Relaxed structures: Ni3Bi4

Films of Ni3Bi4 with (001) faces were cut to different thicknesses. Each has the bulk's composition, and bare surfaces. The in-plane lattice was held at the bulk's, and all atoms relaxed.

Ni3Bi4 (C2/m), relaxed in PBEsol (VASP):
{"group": "C2/m", "cell": {"a": 12.775, "b": 4.12, "c": 5.676, "beta": 107.04}, "sites": [["Bi", "4i", 0.078, 0.5, 0.3061], ["Bi", "4i", 0.1682, 0, 0.8132], ["Ni", "2a", 0, 0, 0], ["Ni", "4i", 0.2242, 0, 0.3306]]}

The (001) surface of Ni3Bi4 (C2/m), 5.4 Å film, relaxed in PBEsol (VASP):
7
Lattice="6.7112 0.0005 0 -1.2652 3.9214 0 0 0 16.5807" pbc="T T F"
Bi 5.163 3.831 6.532
Bi 2.157 2.861 7.097
Ni 4.39 1.416 7.607
Ni 1.598 0.516 8.29
Ni 4.252 3.537 8.974
Bi -0.227 2.092 9.484
Bi 3.479 1.122 10.049

The (001) surface of Ni3Bi4 (C2/m), 10.9 Å film, relaxed in PBEsol (VASP):
14
Lattice="6.7112 0.0005 0 -1.2652 3.9214 0 0 0 22.0096" pbc="T T F"
Bi 0.499 2.326 6.513
Ni 2.711 0.875 6.918
Bi 3.704 3.36 6.893
Ni 0.606 0.196 8.167
Bi 2.966 0.957 9.441
Ni 3.925 3.431 9.507
Bi -0.494 2.005 9.815
Bi 4.022 3.462 12.195
Ni -0.397 2.037 12.503
Bi 1.827 0.59 12.569
Ni 4.187 1.351 13.842
Ni 2.083 0.672 15.092
Bi -0.176 2.108 15.116
Bi 3.029 3.142 15.497

The (001) surface of Ni3Bi4 (C2/m), 16.3 Å film, relaxed in PBEsol (VASP):
21
Lattice="6.7112 0.0005 0 -1.2652 3.9214 0 0 0 27.4385" pbc="T T F"
Bi -0.474 2.012 6.375
Bi 2.722 3.043 6.747
Ni 1.73 0.558 6.817
Ni 5.051 3.794 8.033
Bi 1.951 0.63 9.342
Ni 2.922 3.107 9.365
Bi 5.217 1.683 9.663
Bi 3.015 3.138 12.034
Ni 5.302 1.711 12.334
Bi 0.835 0.269 12.503
Ni 3.196 1.031 13.719
Bi 5.556 1.793 14.936
Ni 1.089 0.351 15.104
Bi 2.111 2.846 15.404
Bi 1.174 0.379 17.776
Bi 4.44 1.433 18.096
Ni 2.204 2.876 18.074
Ni 0.075 2.189 19.405
Ni 4.661 1.504 20.622
Bi 2.404 2.94 20.691
Bi 0.154 0.05 21.064
